Ba2HgBi2 (Ibam)

The starting structure is that of Ba2ZnSb2 (Ibam), with Sb replaced by Bi and Zn replaced by Hg.

PBEsol: plane-wave DFT (VASP), gave the structure
MACE-MPA-0: machine-learned potential, relaxed for itself

Computing times, on virtual CPUs of a shared server
Method | k-points | One run
PBEsol (VASP) | 6×6×6 | 2.7 min on 12 CPUs
revTPSS (VASP) | 6×6×6 | 6.1 min on 12 CPUs
MACE-MPA-0 | n/a | under 1 s on 1 CPU
One run is the wall time to compute the 10-atom cell from scratch, at fixed geometry with those k-points, plus any analysis of its bands, orbitals and charges, which differs between methods.

The density of states is a broadened average over interpolated bands, and can be 20% or more from the value at the Fermi level itself.

The crystal is orthorhombic, Ibam (No. 72), with a = 7.331 Å, b = 14.472 Å, c = 7.264 Å. Its sites are Ba 8j (0.288, 0.3668, 0); Hg 4b (0, 1/2, 1/4); Bi 8j (0.276, 0.1210, 0).

At 0 K, MACE-MPA-0 finds no imaginary vibration at the zone centre.

Property | Method and value
Formation energy (eV/atom) | PBEsol gives −0.774, MACE-MPA-0 gives −0.726
Volume per atom (Å³) | PBEsol gives 38.53, MACE-MPA-0 gives 41.35
Bulk modulus (GPa) | MACE-MPA-0 gives 23
Density of states within 0.4 eV of E_F (states/eV per atom) | PBEsol gives 0.26

It has no band gap in PBEsol, and the states at the Fermi level are mainly Bi p.